Relaxed structures: CaPdCuGa2

In CaPdCuGa2, every Cu atom was replaced by Zn, Pt or Au. Each began in the structure of CaPdCuGa2, and the atoms and the lattice relaxed within its symmetry.

CaPdCuGa2 (I-4m2), relaxed in LDA (VASP) (doubtful: it relaxed to a cell whose proportions differ from the given one's by over 8%):
{"group": "I-4m2", "cell": {"a": 4.065, "c": 10.408}, "sites": [["Ca", "2a", 0, 0, 0], ["Cu", "2d", 0, 0.5, 0.75], ["Ga", "4e", 0, 0, 0.3798], ["Pd", "2c", 0, 0.5, 0.25]]}

CaPdZnGa2 (I-4m2), relaxed in PBEsol (our DFT code):
{"group": "I-4m2", "cell": {"a": 4.181, "c": 10.542}, "sites": [["Ca", "2a", 0, 0, 0], ["Ga", "4e", 0, 0, 0.3813], ["Pd", "2c", 0, 0.5, 0.25], ["Zn", "2d", 0, 0.5, 0.75]]}

CaPdZnGa2 (I-4m2), relaxed in LDA (VASP):
{"group": "I-4m2", "cell": {"a": 4.118, "c": 10.46}, "sites": [["Ca", "2a", 0, 0, 0], ["Ga", "4e", 0, 0, 0.3821], ["Pd", "2c", 0, 0.5, 0.25], ["Zn", "2d", 0, 0.5, 0.75]]}

CaPdPtGa2 (I-4m2), relaxed in LDA (VASP):
{"group": "I-4m2", "cell": {"a": 4.058, "c": 10.68}, "sites": [["Ca", "2a", 0, 0, 0], ["Ga", "4e", 0, 0, 0.3833], ["Pd", "2c", 0, 0.5, 0.25], ["Pt", "2d", 0, 0.5, 0.75]]}

CaPdAuGa2 (I-4m2), unstable to distortion according to a learned potential, relaxed in PBEsol (our DFT code):
{"group": "I-4m2", "cell": {"a": 4.355, "c": 10.132}, "sites": [["Au", "2d", 0, 0.5, 0.75], ["Ca", "2a", 0, 0, 0], ["Ga", "4e", 0, 0, 0.3771], ["Pd", "2c", 0, 0.5, 0.25]]}

CaPdAuGa2 (I-4m2), unstable to distortion according to a learned potential, relaxed in LDA (VASP):
{"group": "I-4m2", "cell": {"a": 4.259, "c": 10.202}, "sites": [["Au", "2d", 0, 0.5, 0.75], ["Ca", "2a", 0, 0, 0], ["Ga", "4e", 0, 0, 0.3798], ["Pd", "2c", 0, 0.5, 0.25]]}

CaPdPtGa2 (I-4m2), held on the lattice of CaPdCuGa2, relaxed in r2SCAN (our DFT code):
{"group": "I-4m2", "cell": {"a": 4.314, "c": 9.889}, "sites": [["Ca", "2a", 0, 0, 0], ["Ga", "4e", 0, 0, 0.3746], ["Pd", "2c", 0, 0.5, 0.25], ["Pt", "2d", 0, 0.5, 0.75]]}

CaPdPtGa2 (I-4m2), held on the lattice of CaPdCuGa2, relaxed in PBEsol (our DFT code):
{"group": "I-4m2", "cell": {"a": 4.239, "c": 10.027}, "sites": [["Ca", "2a", 0, 0, 0], ["Ga", "4e", 0, 0, 0.3776], ["Pd", "2c", 0, 0.5, 0.25], ["Pt", "2d", 0, 0.5, 0.75]]}

CaPdPtGa2 (I-4m2), held on the lattice of CaPdCuGa2, relaxed in LDA (VASP) (doubtful: it relaxed to a cell whose proportions differ from the given one's by over 8%):
{"group": "I-4m2", "cell": {"a": 4.065, "c": 10.408}, "sites": [["Ca", "2a", 0, 0, 0], ["Ga", "4e", 0, 0, 0.3833], ["Pd", "2c", 0, 0.5, 0.25], ["Pt", "2d", 0, 0.5, 0.75]]}
